Relaxed structures: FeCu4Al5

Films of FeCu4Al5 with (010) faces were cut to different thicknesses. Each has the bulk's composition, and bare surfaces. Indices refer to the conventional cell of the ordered crystal (C2/m). The in-plane lattice was held at the bulk's, and all atoms relaxed.

The (010) surface of FeCu4Al5 (C2/m), 4.0 Å film, spin-polarized, relaxed in PBEsol:
20
Lattice="10.0355 -0.0003 0 -0.1501 6.6797 0 0 0 14.9988" pbc="T T F"
Al 8.567 0.813 6.449
Cu 7.482 3.126 6.402
Al -0.075 3.34 6.356
Cu 2.403 3.554 6.402
Al 1.318 5.866 6.449
Cu 6.003 1.066 6.476
Cu 3.883 5.614 6.476
Al 3.511 1.34 6.642
Al 6.374 5.34 6.642
Fe 4.943 3.34 6.814
Fe 0 0 8.185
Al 1.431 2 8.357
Al 8.454 4.68 8.357
Cu 8.975 2.274 8.523
Cu 0.91 4.405 8.523
Al 5.018 0 8.643
Cu 7.496 0.214 8.597
Al 6.411 2.526 8.55
Al 3.474 4.153 8.55
Cu 2.39 6.466 8.597

The (010) surface of FeCu4Al5 (C2/m), 6.0 Å film, spin-polarized, relaxed in PBEsol:
30
Lattice="10.0355 -0.0003 0 -0.1501 6.6797 0 0 0 16.9977" pbc="T T F"
Al -0.075 3.34 6.412
Fe 4.943 3.34 6.395
Al 8.724 0.704 6.489
Cu 6.066 1.07 6.513
Al 3.502 1.377 6.522
Cu 7.514 3.089 6.508
Cu 2.372 3.59 6.508
Al 6.384 5.303 6.522
Cu 3.82 5.609 6.513
Al 1.161 5.976 6.489
Fe 0 0 8.499
Al 5.018 0 8.499
Cu 7.438 0.102 8.499
Al 1.415 2.024 8.499
Cu 8.89 2.228 8.499
Al 6.109 2.694 8.499
Al 3.776 3.985 8.499
Cu 0.996 4.451 8.499
Al 8.47 4.655 8.499
Cu 2.448 6.578 8.499
Al 8.724 0.704 10.508
Cu 6.066 1.07 10.485
Al 3.502 1.377 10.475
Cu 7.514 3.089 10.49
Cu 2.372 3.59 10.49
Al 6.384 5.303 10.475
Cu 3.82 5.609 10.485
Al 1.161 5.976 10.508
Al -0.075 3.34 10.585
Fe 4.943 3.34 10.603

The (010) surface of FeCu4Al5 (C2/m), 8.0 Å film, spin-polarized, relaxed in PBEsol:
40
Lattice="10.0355 -0.0003 0 -0.1501 6.6797 0 0 0 18.9965" pbc="T T F"
Al -0.075 3.34 6.411
Fe 4.943 3.34 6.412
Al 8.678 0.746 6.483
Cu 6.074 1.079 6.521
Al 3.51 1.363 6.531
Cu 7.513 3.11 6.514
Cu 2.372 3.569 6.514
Al 6.375 5.317 6.531
Cu 3.812 5.6 6.521
Al 1.208 5.934 6.483
Fe 0 0 8.367
Al 1.395 1.994 8.444
Al 8.49 4.685 8.444
Al 5.018 0 8.505
Cu 7.427 0.103 8.541
Cu 8.845 2.223 8.535
Al 6.113 2.714 8.521
Al 3.772 3.966 8.521
Cu 1.041 4.456 8.535
Cu 2.459 6.577 8.541
Al 8.865 0.626 10.475
Cu 6.134 1.116 10.462
Cu 7.552 3.237 10.456
Al -0.075 3.34 10.492
Cu 2.334 3.443 10.456
Cu 3.752 5.563 10.462
Al 1.021 6.054 10.475
Al 3.548 1.346 10.552
Fe 4.943 3.34 10.63
Al 6.338 5.334 10.552
Cu 7.465 0.229 12.482
Al 1.433 1.977 12.465
Cu 8.905 2.26 12.475
Al 6.301 2.594 12.513
Al 3.585 4.086 12.513
Cu 0.981 4.419 12.475
Al 8.453 4.702 12.465
Cu 2.42 6.45 12.482
Fe 0 0 12.585
Al 5.018 0 12.586
